Relaxed structures: Ga4Al3N7

In Ga4Al3N7, one Ga atom in 8 (site 4 of 4) was replaced by B, Zn or In. All runs used one cell of 28 atoms, in which the atoms and the lattice relaxed.

Ga4Al3N7 (Cm), relaxed in r2SCAN:
{"group": "Cm", "cell": {"a": 13.674, "b": 3.144, "c": 7.694, "beta": 111.91}, "sites": [["Al", "2a", 0.143, 0, 0.4287], ["Al", "2a", 0.2866, 0, 0.8574], ["Al", "2a", 0.4991, 0.5, 0.9995], ["Ga", "2a", 0.0731, 0.5, 0.7148], ["Ga", "2a", 0.2127, 0.5, 0.1425], ["Ga", "2a", 0.3562, 0.5, 0.5737], ["Ga", "2a", 0.4294, 0, 0.2834], ["N", "2a", 0.0041, 0, 0.2485], ["N", "2a", 0.0669, 0.5, 0.9639], ["N", "2a", 0.1473, 0, 0.6773], ["N", "2a", 0.211, 0.5, 0.3949], ["N", "2a", 0.2849, 0, 0.1015], ["N", "2a", 0.3572, 0.5, 0.829], ["N", "2a", 0.4286, 0, 0.5349]]}

Ga4Al3N7 (Cm), relaxed in PBEsol:
{"group": "Cm", "cell": {"a": 13.679, "b": 3.147, "c": 7.699, "beta": 111.88}, "sites": [["Al", "2a", 0.143, 0, 0.4287], ["Al", "2a", 0.2866, 0, 0.8574], ["Al", "2a", 0.4992, 0.5, 0.9994], ["Ga", "2a", 0.073, 0.5, 0.7148], ["Ga", "2a", 0.2127, 0.5, 0.1425], ["Ga", "2a", 0.3562, 0.5, 0.5736], ["Ga", "2a", 0.4294, 0, 0.2834], ["N", "2a", 0.0039, 0, 0.2485], ["N", "2a", 0.0671, 0.5, 0.9639], ["N", "2a", 0.147, 0, 0.6774], ["N", "2a", 0.2111, 0.5, 0.3948], ["N", "2a", 0.285, 0, 0.1019], ["N", "2a", 0.3572, 0.5, 0.8286], ["N", "2a", 0.4286, 0, 0.535]]}

Ga4Al3N7 (Cm), relaxed in r2SCAN+D3(BJ)-ATM:
{"group": "Cm", "cell": {"a": 13.644, "b": 3.137, "c": 7.678, "beta": 111.91}, "sites": [["Al", "2a", 0.143, 0, 0.4287], ["Al", "2a", 0.2866, 0, 0.8574], ["Al", "2a", 0.4991, 0.5, 0.9995], ["Ga", "2a", 0.0731, 0.5, 0.7148], ["Ga", "2a", 0.2127, 0.5, 0.1425], ["Ga", "2a", 0.3562, 0.5, 0.5737], ["Ga", "2a", 0.4294, 0, 0.2833], ["N", "2a", 0.0041, 0, 0.2485], ["N", "2a", 0.0669, 0.5, 0.9639], ["N", "2a", 0.1473, 0, 0.6773], ["N", "2a", 0.211, 0.5, 0.3949], ["N", "2a", 0.2849, 0, 0.1015], ["N", "2a", 0.3572, 0.5, 0.829], ["N", "2a", 0.4286, 0, 0.5349]]}

B substituting for Ga (site 4 of 4) in Ga4Al3N7 (Cm), 1 in 8, relaxed in r2SCAN:
28
Lattice="-0.0003 -6.2083 -0.0001 6.736 -1.5518 0.0074 -2.8287 -3.1041 7.032" pbc="T T T"
N 5.754 -6.219 0.223
N 5.693 -3.091 0.222
Al 2.456 -4.659 1.027
Al 2.418 -1.549 0.968
N 1.402 -6.195 1.241
N 1.4 -3.117 1.24
Ga 4.986 -6.206 2.044
Ga 4.948 -3.106 1.992
N 3.835 -7.752 2.216
N 3.855 -4.664 2.267
Ga 0.692 -6.18 3.056
Ga 0.729 -3.131 3.076
N -0.353 -7.767 3.272
N -0.442 -4.649 3.52
Al 3.254 -7.721 4.014
Al 3.267 -4.697 4.039
N 2.185 -6.206 4.261
N 2.268 -3.108 4.293
Ga -1.072 -7.763 5.042
B -1.066 -4.651 5.036
N -2.029 -6.016 5.241
N -2.022 -3.299 5.254
Ga 1.397 -9.342 6.025
Ga 1.371 -6.179 6.006
N 0.138 -4.653 6.156
N 0.344 -7.766 6.337
Al -2.806 -6.173 6.987
Al -2.79 -3.137 6.995

B substituting for Ga (site 4 of 4) in Ga4Al3N7 (Cm), 1 in 8, relaxed in PBEsol:
28
Lattice="0 -6.2127 -0.0002 6.7375 -1.5531 0.0089 -2.8276 -3.1062 7.036" pbc="T T T"
N 5.753 -6.224 0.223
N 5.689 -3.093 0.222
Al 2.456 -4.663 1.03
Al 2.418 -1.55 0.968
N 1.4 -6.2 1.246
N 1.398 -3.119 1.245
Ga 4.993 -6.21 2.048
Ga 4.951 -3.108 1.995
N 3.839 -7.756 2.216
N 3.86 -4.668 2.269
Ga 0.691 -6.183 3.06
Ga 0.73 -3.135 3.081
N -0.353 -7.773 3.275
N -0.442 -4.652 3.528
Al 3.258 -7.726 4.018
Al 3.271 -4.702 4.044
N 2.184 -6.21 4.266
N 2.271 -3.11 4.299
Ga -1.074 -7.768 5.046
B -1.064 -4.655 5.038
N -2.019 -6.01 5.241
N -2.012 -3.31 5.255
Ga 1.396 -9.351 6.03
Ga 1.369 -6.182 6.01
N 0.134 -4.656 6.153
N 0.345 -7.772 6.339
Al -2.806 -6.177 6.987
Al -2.789 -3.14 6.996

B substituting for Ga (site 4 of 4) in Ga4Al3N7 (Cm), 1 in 8, relaxed in r2SCAN+D3(BJ)-ATM:
28
Lattice="-0.0002 -6.1951 -0.0001 6.7215 -1.5485 0.0076 -2.8223 -3.0975 7.0172" pbc="T T T"
N 5.742 -6.206 0.223
N 5.681 -3.084 0.221
Al 2.451 -4.65 1.025
Al 2.412 -1.546 0.966
N 1.399 -6.182 1.238
N 1.397 -3.11 1.237
Ga 4.977 -6.193 2.04
Ga 4.938 -3.099 1.988
N 3.826 -7.735 2.211
N 3.847 -4.654 2.262
Ga 0.691 -6.167 3.049
Ga 0.728 -3.124 3.07
N -0.352 -7.751 3.266
N -0.441 -4.639 3.513
Al 3.247 -7.705 4.006
Al 3.26 -4.687 4.03
N 2.181 -6.193 4.252
N 2.264 -3.101 4.285
Ga -1.071 -7.746 5.032
B -1.064 -4.641 5.025
N -2.024 -6.003 5.23
N -2.017 -3.292 5.243
Ga 1.394 -9.323 6.013
Ga 1.368 -6.166 5.993
N 0.138 -4.643 6.143
N 0.343 -7.75 6.324
Al -2.8 -6.16 6.972
Al -2.784 -3.13 6.98

Zn substituting for Ga (site 4 of 4) in Ga4Al3N7 (Cm), 1 in 8, relaxed in r2SCAN:
28
Lattice="-0.0013 -6.2669 -0.0093 6.8815 -1.5653 -0.0035 -2.8995 -3.1235 7.1369" pbc="T T T"
Al 0.009 -6.263 0.003
Al 0.014 -3.132 0.006
N 5.853 -6.259 0.259
N 5.861 -3.134 0.259
Al 2.526 -4.698 1.008
Al 2.531 -1.564 1.007
N 1.476 -6.267 1.207
N 1.478 -3.129 1.211
Ga 5.044 -6.265 2.038
Ga 5.047 -3.129 2.032
N 3.916 -7.832 2.297
N 3.915 -4.695 2.296
Ga 0.745 -6.26 3.03
Ga 0.739 -3.135 3.033
N -0.37 -7.83 3.306
N -0.351 -4.7 3.265
Al 3.248 -7.831 4.068
Al 3.25 -4.691 4.071
N 2.217 -6.262 4.31
N 2.203 -3.127 4.307
Ga -1.097 -7.827 5.104
Zn -1.097 -4.692 5.117
N 4.607 -7.868 5.359
N 4.606 -4.647 5.368
Ga 1.473 -9.395 6.111
Ga 1.474 -6.251 6.115
N 0.357 -7.822 6.401
N 0.402 -4.689 6.437

Zn substituting for Ga (site 4 of 4) in Ga4Al3N7 (Cm), 1 in 8, relaxed in PBEsol:
28
Lattice="-0.0008 -6.2718 -0.0073 6.8818 -1.5671 -0.002 -2.8983 -3.128 7.1428" pbc="T T T"
Al 0.01 -6.269 0.003
Al 0.015 -3.135 0.006
N 5.85 -6.265 0.262
N 5.858 -3.137 0.261
Al 2.527 -4.703 1.011
Al 2.531 -1.566 1.008
N 1.475 -6.272 1.214
N 1.477 -3.132 1.217
Ga 5.047 -6.27 2.042
Ga 5.048 -3.132 2.033
N 3.921 -7.839 2.301
N 3.92 -4.699 2.299
Ga 0.745 -6.265 3.037
Ga 0.738 -3.139 3.037
N -0.369 -7.836 3.31
N -0.353 -4.704 3.275
Al 3.251 -7.838 4.074
Al 3.253 -4.696 4.076
N 2.216 -6.268 4.316
N 2.202 -3.131 4.313
Ga -1.095 -7.835 5.11
Zn -1.097 -4.698 5.123
N 4.615 -7.874 5.366
N 4.613 -4.656 5.372
Ga 1.474 -9.406 6.118
Ga 1.475 -6.258 6.122
N 0.359 -7.832 6.406
N 0.4 -4.696 6.439

Zn substituting for Ga (site 4 of 4) in Ga4Al3N7 (Cm), 1 in 8, relaxed in r2SCAN+D3(BJ)-ATM:
28
Lattice="-0.0015 -6.2531 -0.0102 6.8673 -1.5616 -0.0038 -2.8938 -3.1156 7.1204" pbc="T T T"
Al 0.009 -6.249 0.002
Al 0.015 -3.125 0.005
N 5.841 -6.244 0.258
N 5.849 -3.126 0.258
Al 2.52 -4.687 1.005
Al 2.526 -1.56 1.004
N 1.473 -6.253 1.204
N 1.474 -3.122 1.208
Ga 5.033 -6.251 2.032
Ga 5.036 -3.122 2.026
N 3.908 -7.814 2.29
N 3.907 -4.684 2.29
Ga 0.744 -6.246 3.023
Ga 0.737 -3.128 3.026
N -0.369 -7.812 3.297
N -0.351 -4.69 3.257
Al 3.241 -7.813 4.057
Al 3.243 -4.68 4.061
N 2.213 -6.248 4.299
N 2.198 -3.119 4.297
Ga -1.095 -7.809 5.092
Zn -1.096 -4.681 5.105
N 4.598 -7.849 5.345
N 4.597 -4.637 5.355
Ga 1.471 -9.373 6.096
Ga 1.471 -6.236 6.1
N 0.356 -7.804 6.386
N 0.401 -4.677 6.422

In substituting for Ga (site 4 of 4) in Ga4Al3N7 (Cm), 1 in 8, relaxed in r2SCAN:
28
Lattice="0.0001 -6.3343 0 6.8891 -1.5837 0.004 -2.8964 -3.1671 7.1959" pbc="T T T"
Al -0.008 -6.318 0.023
Al 0.006 -3.183 0.029
N 5.853 -6.324 0.283
N 5.883 -3.176 0.287
Al 2.534 -4.75 1.017
Al 2.56 -1.584 1.048
N 1.493 -6.345 1.208
N 1.498 -3.157 1.21
Ga 5.037 -6.335 2.039
Ga 5.052 -3.167 2.066
N 3.916 -4.749 2.329
N 3.929 -7.92 2.359
Ga 0.765 -6.351 3.036
Ga 0.75 -3.151 3.027
N -0.308 -4.754 3.202
N -0.369 -7.915 3.349
Al 3.231 -7.936 4.12
Al 3.223 -4.733 4.107
N 2.183 -3.165 4.338
N 2.222 -6.337 4.354
Ga -1.119 -7.917 5.159
In -1.085 -4.75 5.159
N 4.564 -8.014 5.438
N 4.558 -4.655 5.43
Ga 1.506 -9.484 6.177
Ga 1.515 -6.352 6.189
N 0.362 -7.917 6.458
N 0.494 -4.753 6.565

In substituting for Ga (site 4 of 4) in Ga4Al3N7 (Cm), 1 in 8, relaxed in PBEsol:
28
Lattice="0.0001 -6.3402 0 6.8898 -1.5852 0.0055 -2.8952 -3.17 7.1997" pbc="T T T"
Al -0.008 -6.324 0.024
Al 0.006 -3.185 0.031
N 5.85 -6.33 0.284
N 5.881 -3.179 0.288
Al 2.535 -4.755 1.018
Al 2.56 -1.586 1.049
N 1.492 -6.35 1.212
N 1.498 -3.16 1.214
Ga 5.037 -6.341 2.043
Ga 5.053 -3.17 2.068
N 3.92 -4.753 2.331
N 3.933 -7.927 2.36
Ga 0.765 -6.357 3.04
Ga 0.749 -3.154 3.03
N -0.31 -4.758 3.206
N -0.368 -7.923 3.35
Al 3.233 -7.943 4.123
Al 3.225 -4.738 4.109
N 2.182 -3.168 4.341
N 2.221 -6.343 4.358
Ga -1.115 -7.925 5.161
In -1.086 -4.755 5.163
N 4.569 -8.022 5.442
N 4.563 -4.658 5.434
Ga 1.507 -9.493 6.18
Ga 1.516 -6.358 6.192
N 0.365 -7.924 6.459
N 0.495 -4.757 6.564

In substituting for Ga (site 4 of 4) in Ga4Al3N7 (Cm), 1 in 8, relaxed in r2SCAN+D3(BJ)-ATM:
28
Lattice="0.0001 -6.3207 0 6.8737 -1.5803 0.0042 -2.8898 -3.1602 7.1804" pbc="T T T"
Al -0.008 -6.304 0.023
Al 0.006 -3.176 0.029
N 5.84 -6.311 0.283
N 5.87 -3.169 0.287
Al 2.528 -4.74 1.015
Al 2.554 -1.581 1.046
N 1.49 -6.331 1.205
N 1.495 -3.15 1.207
Ga 5.025 -6.321 2.035
Ga 5.04 -3.16 2.062
N 3.907 -4.738 2.324
N 3.92 -7.903 2.354
Ga 0.764 -6.337 3.03
Ga 0.748 -3.144 3.02
N -0.308 -4.744 3.194
N -0.369 -7.898 3.341
Al 3.224 -7.919 4.111
Al 3.216 -4.723 4.098
N 2.217 -6.323 4.345
N 2.178 -3.159 4.328
Ga -1.116 -7.9 5.148
In -1.082 -4.74 5.148
N 4.554 -7.997 5.427
N 4.547 -4.645 5.418
Ga 1.503 -9.464 6.164
Ga 1.513 -6.338 6.176
N 0.362 -7.899 6.444
N 0.494 -4.743 6.551
